Relaxed structures: Y6TaO12

In Y6TaO12, every Y atom was replaced by Gd or Lu. Each began in the structure of Y6TaO12, and the atoms and the lattice relaxed within its symmetry.

Y6TaO12 (R-3), relaxed in PBEsol (VASP):
{"group": "R-3", "cell": {"a": 9.728, "c": 9.251}, "sites": [["O", "18f", 0.036, 0.8132, 0.4006], ["O", "18f", 0.0399, 0.8471, 0.8883], ["Ta", "3a", 0, 0, 0], ["Y", "18f", 0.0483, 0.7882, 0.6489]]}

Lu6TaO12 (R-3), held on the lattice of Y6TaO12, relaxed in PBEsol (VASP):
{"group": "R-3", "cell": {"a": 9.728, "c": 9.251}, "sites": [["Lu", "18f", 0.0444, 0.7868, 0.6472], ["O", "18f", 0.0326, 0.8117, 0.3991], ["O", "18f", 0.0338, 0.8425, 0.8865], ["Ta", "3a", 0, 0, 0]]}
